Computed properties of LuSbBi (C2)

LuSbBi was modelled from LuSbAs (C2; itself made from LaSb2 by substitution) by replacing As by Bi.

How was it computed?
We optimised the atoms and lattice with plane-wave PBEsol in VASP, keeping the symmetry. We then ran rSCAN (VASP) on the result. For comparison we relaxed it with the machine-learned potential SevenNet-0.

Computing times, on virtual CPUs of a shared server
Method | k-points | One run
PBEsol (VASP) | 8×8×2 | 3.6 min on 8 CPUs
rSCAN (VASP) | 8×8×2 | 9.7 min on 8 CPUs
SevenNet-0 | n/a | under 1 s on 1 CPU
One run is the wall time to compute the 12-atom cell from scratch, at fixed geometry with those k-points, plus any analysis of its bands, orbitals and charges, which differs between methods.

The density of states is a broadened average over interpolated bands, and can be 20% or more from the value at the Fermi level itself.

Where are the atoms?
The crystal is monoclinic, C2 (No. 5), with a = 6.188 Å, b = 6.073 Å, c = 17.264 Å, β = 90.0°. Its sites are Bi 4c (0.246, 0.098, 0.1823), 2a (0, 0.867, 0), 2b (0, 0.634, 1/2); Sb 4c (0.246, 0.403, 0.3178), 2b (0, 0.136, 1/2), 2a (0, 0.366, 0); Lu 4c (0.255, 0.404, 0.6417), 4c (0.245, 0.594, 0.1422).

What does the calculation predict?
Formation energy (eV/atom): PBEsol gives −0.562, SevenNet-0 gives −0.534
Volume per atom (Å³): PBEsol gives 27.03, SevenNet-0 gives 28.44
Density of states within 0.4 eV of E_F (states/eV per atom): PBEsol gives 0.38, rSCAN gives 0.33

It has no band gap in PBEsol, and the states at the Fermi level are mainly Bi p, Lu d and Sb p. Local-orbital PBE in the program CP2K has no result, as its relaxation didn't settle in 14 steps.

What is known of its stability?
At 0 K, SevenNet-0 finds a vibration that is very soft or unstable.